Relaxed structures: MoAg

Films of MoAg with (010) faces were cut to different thicknesses. Each has the bulk's composition, and bare surfaces. The in-plane lattice was held at the bulk's, and all atoms relaxed.

The (010) surface of MoAg (P21/m), 6.1 Å film, relaxed in PBEsol:
6
Lattice="5.8125 -0.0001 0 -0.2164 2.6876 0 0 0 17.0942" pbc="T T F"
Ag 3.456 2.265 6.401
Mo 0.443 1.672 6.637
Ag 2.213 0.571 8.547
Mo 5.125 0.821 8.547
Mo 0.443 1.672 10.457
Ag 3.456 2.265 10.693

The (010) surface of MoAg (P21/m), 8.2 Å film, relaxed in PBEsol:
8
Lattice="5.8125 -0.0001 0 -0.2164 2.6876 0 0 0 19.1414" pbc="T T F"
Ag 3.37 2.327 6.376
Mo 0.319 1.68 6.662
Ag 2.158 0.661 8.513
Mo 5.071 0.825 8.534
Mo 0.525 1.862 10.608
Ag 3.438 2.026 10.628
Mo 5.277 1.008 12.479
Ag 2.226 0.361 12.765

The (010) surface of MoAg (P21/m), 10.2 Å film, relaxed in PBEsol:
10
Lattice="5.8125 -0.0001 0 -0.2164 2.6876 0 0 0 21.1885" pbc="T T F"
Ag 3.434 2.322 6.374
Mo 0.369 1.647 6.635
Ag 2.203 0.607 8.493
Mo 5.144 0.831 8.566
Mo 0.565 1.813 10.594
Ag 3.462 2.014 10.594
Mo 5.144 0.831 12.622
Ag 2.203 0.607 12.695
Mo 0.369 1.647 14.554
Ag 3.434 2.322 14.814

The (010) surface of MoAg (P21/m), 12.3 Å film, relaxed in PBEsol:
12
Lattice="5.8125 -0.0001 0 -0.2164 2.6876 0 0 0 23.2356" pbc="T T F"
Ag 3.349 2.319 6.372
Mo 0.286 1.646 6.637
Ag 2.123 0.615 8.498
Mo 5.073 0.819 8.552
Mo 0.504 1.831 10.645
Ag 3.414 2.036 10.572
Mo 5.092 0.857 12.59
Ag 2.182 0.651 12.664
Mo 0.523 1.869 14.684
Ag 3.473 2.073 14.738
Mo 5.31 1.041 16.598
Ag 2.247 0.368 16.864
